Crystal record: MgLu2Al7 (P-4m2)

MgLu2Al7 was modelled from MgLa2Al7 (P-4m2) by replacing La by Lu.

How was it computed?
r2SCAN: meta-GGA DFT (our DFT code), gave the structure
PBEsol: plane-wave DFT (our DFT code), relaxed for itself
PET-OMat-S: machine-learned potential, relaxed for itself
LDA: plane-wave DFT (VASP), relaxed for itself

Computing times, on virtual CPUs of a shared Intel Xeon server
Method | k-points | One run
r2SCAN (our DFT code) | 7×7×3 | 66 s on 1 CPU
PBEsol (our DFT code) | 7×7×3 | 43 s on 1 CPU
LDA (VASP) | 7×7×3 | not given
r2SCAN+D3(BJ)-ATM (our DFT code) | 7×7×3 | 39 s on 1 CPU
HSE06 (our DFT code) | 7×7×3 | 1.8 min on 4 CPUs
HISS (our DFT code) | 7×7×3 | 1.9 min on 4 CPUs
PET-OMat-S | n/a | under 1 s on 1 CPU
One run is the wall time to compute the 10-atom cell from scratch, at fixed geometry with those k-points, plus any analysis of its bands, orbitals and charges, which differs between methods.

In a related crystal, the density of states at E_F still moved on a denser k-mesh. The density of states is a broadened average over interpolated bands, and can be 20% or more from the value at the Fermi level itself.

Where are the atoms?
The crystal is tetragonal, P-4m2 (No. 115), with a = 4.125 Å, c = 11.617 Å. Its sites are Mg 1a (0, 0, 0); Al 1b (1/2, 1/2, 0), 1c (1/2, 1/2, 1/2), 1d (0, 0, 1/2), 2g (1/2, 0, 0.3598), 2g (1/2, 0, 0.1489); Lu 2g (0, 1/2, 0.2649).

What does the calculation predict?
Property | r2SCAN | PBEsol | PET-OMat-S | LDA
Formation energy (eV/atom) | −0.178 | −0.141 | −0.163 | −0.153
Volume per atom (Å³) | 19.77 | 19.60 | 20.15 | 19.10
Bulk modulus (GPa) | n/a | 72 | 64 | n/a
Density of states at E_F (states/eV per atom) | 0.34 | 0.37 | n/a | 0.35
Highest phonon at Γ (cm⁻¹) | n/a | 434 | 416 | n/a

It has no band gap in r2SCAN, and the states at the Fermi level are mainly Al p and Lu d. It has none in HSE06 or HISS either.

What is known of its stability?
At 0 K, PBEsol finds no imaginary vibration at the zone centre, though PET-OMat-S finds it unstable, with imaginary vibration in a supercell of 40 atoms (down to 63i cm⁻¹).